Relaxed structures: Fe2CoNi

In Fe2CoNi, every Ni atom was replaced by Mn, Pd or Pt. Each began in the structure of Fe2CoNi, and the atoms and the lattice relaxed within its symmetry.

Fe2CoPd (Amm2), held on the lattice of Fe2CoNi, spin-polarized, relaxed in PBE:
{"group": "Amm2", "cell": {"a": 6.7, "b": 3.694, "c": 11.064}, "sites": [["Co", "2a", 0, 0, 0.1653], ["Co", "2a", 0, 0, 0.8341], ["Co", "2b", 0.5, 0, 0.1674], ["Fe", "4c", 0.2379, 0, 0.3242], ["Fe", "4c", 0.2402, 0, 0.6707], ["Fe", "4c", 0.2469, 0, 0.0054], ["Pd", "2a", 0, 0, 0.4983], ["Pd", "2b", 0.5, 0, 0.5025], ["Pd", "2b", 0.5, 0, 0.8319]]}
